Relaxed structures: LaAlSi

Biaxial strain was applied to LaAlSi in the (001) plane. Positive strain is tensile. Indices refer to the conventional cell of the ordered crystal (I41md). The atoms and the rest of the lattice relaxed, so that the only stress is the imposed one.

LaAlSi (I41md), -1% biaxial strain in the (001) plane, relaxed in PBE (VASP):
{"group": "I4_1md", "cell": {"a": 4.281, "c": 14.775}, "sites": [["Al", "4a", 0, 0, 0.7918], ["La", "4a", 0, 0, 0.3754], ["Si", "4a", 0, 0, 0.9578]]}

LaAlSi (I41md), +1% biaxial strain in the (001) plane, relaxed in PBE (VASP):
{"group": "I4_1md", "cell": {"a": 4.367, "c": 14.6}, "sites": [["Al", "4a", 0, 0, 0.7914], ["La", "4a", 0, 0, 0.3745], ["Si", "4a", 0, 0, 0.9591]]}

LaAlSi (I41md), +2% biaxial strain in the (001) plane, relaxed in PBE (VASP):
{"group": "I4_1md", "cell": {"a": 4.411, "c": 14.525}, "sites": [["Al", "4a", 0, 0, 0.7912], ["La", "4a", 0, 0, 0.3741], ["Si", "4a", 0, 0, 0.9596]]}

LaAlSi (I41md), +2% biaxial strain in the (001) plane, other dimensions held, relaxed in PBE (VASP):
{"group": "I4_1md", "cell": {"a": 4.411, "c": 14.681}, "sites": [["Al", "4a", 0, 0, 0.7914], ["La", "4a", 0, 0, 0.3744], ["Si", "4a", 0, 0, 0.9592]]}
